Computed properties of Ca6SeTeS4 (C2)

Ca6SeTeS4 was modelled from Ca6SeTe5 (C2/m) by replacing 80% of the Te by S in an ordered pattern.

We optimised the atoms and lattice with plane-wave r2SCAN in VASP, keeping the symmetry. For comparison we relaxed it with the hybrid HSE06 (VASP) and PBEsol (VASP).

Computing times, on virtual CPUs of a shared AMD EPYC server
Method | k-points | One run
r2SCAN (VASP) | 4×4×4 | 3.5 min on 4 CPUs
PBEsol (VASP) | 4×4×4 | 2.6 min on 2 CPUs
HSE06 (VASP) | 2×2×2 | 2.6 min on 16 CPUs
One run is the wall time to compute the 12-atom cell from scratch, at fixed geometry with those k-points, plus any analysis of its bands, orbitals and charges, which differs between methods. Semilocal runs correct the energies, forces and stresses of HSE06 (VASP) for a coarse k-mesh, and a single run's time leaves them out.

Spin-orbit coupling is left out of the properties listed below, though the crystal holds Te. The formation energy's elemental references include the S8 molecule. The HSE06 k-mesh is coarse, which can put its gap about 0.05 eV off.

The crystal is monoclinic (C2). Its primitive cell in POSCAR format:
Ca6SeTeS4
1.0
3.5958 -6.2267 0.0037
3.5958 6.2267 0.0037
-2.3917 0 6.7613
Ca Se S Te
6 1 4 1
Direct
0.2248 0.2428 0.7463
0.7572 0.7752 0.2537
0.9376 0.5979 0.7436
0.0963 0.4181 0.2538
0.4021 0.0624 0.2564
0.5819 0.9037 0.7462
0.5031 0.4969 0.5
0.9999 0.0001 0
0.3336 0.6664 0
0.8318 0.1682 0.5
0.1668 0.8332 0.5
0.6648 0.3352 0

Band gap (eV): r2SCAN gives 2.40, HSE06 gives 2.93, PBEsol gives 1.76
Formation energy (eV/atom): r2SCAN gives −2.307, HSE06 gives −2.171, PBEsol gives −2.051
Volume per atom (Å³): r2SCAN gives 25.24, HSE06 gives 25.21, PBEsol gives 24.34
Bulk modulus (GPa): r2SCAN gives 54, PBEsol gives 55

In r2SCAN the gap is indirect; the valence edge is mainly Te p, S p and Se p; the conduction edge is mainly Ca d.

At 0 K, the machine-learned potential PET-OMat-S finds no imaginary vibration at the zone centre. Its r2SCAN energy of mixing from Ca6SeTe5 and Ca6SeS5 in the C2/m structure is +33 meV/atom.